Crystal record: Y3Th (Pm-3m)

Y3Th was modelled from Th (Fm-3m) by replacing 75% of the Th by Y in an ordered pattern.

We optimised the atoms and lattice with plane-wave r2SCAN in our DFT code, keeping the symmetry. We then ran all-electron LDA (FLEUR) on the result. For comparison we relaxed it with PBEsol (our DFT code) and the machine-learned potential PET-MAD-S 1.6.

Computing times, on virtual CPUs of a shared Intel Xeon (Granite Rapids) server
Method | k-points | One run
r2SCAN (our DFT code) | 8×8×8 | 29 s on 1 CPU
r2SCAN (VASP) | 8×8×8 | not given
PBEsol (our DFT code) | 8×8×8 | 16 s on 1 CPU
LDA (FLEUR) | 8×8×8 | not given
PET-MAD-S 1.6 | n/a | under 1 s on 1 CPU
One run is the wall time to compute the 4-atom cell from scratch, at fixed geometry with those k-points, plus any analysis of its bands, orbitals and charges, which differs between methods.

The density of states is a broadened average over interpolated bands, and can be 20% or more from the value at the Fermi level itself.

Cubic, Pm-3m (No. 221), with a = 5.076 Å
Y 3d (0, 0, 1/2)
Th 1b (1/2, 1/2, 1/2)

Property | r2SCAN | PBEsol | PET-MAD-S 1.6 | LDA
Formation energy (eV/atom) | 0.046 | 0.042 | 0.041 | n/a
Volume per atom (Å³) | 32.70 | 30.57 | 32.48 | n/a
Bulk modulus (GPa) | 41 | 45 | 35 | n/a
Density of states within 0.4 eV of E_F (states/eV per atom) | 1.43 | 1.42 | n/a | 1.56
Shear modulus (GPa) | 22 | 26 | 19 | n/a
Debye temperature from elasticity (K) | 194 | 207 | 177 | n/a

It has no band gap in r2SCAN.

At 0 K, PBEsol finds no imaginary vibration at the zone centre. In r2SCAN it is unstable against its elements.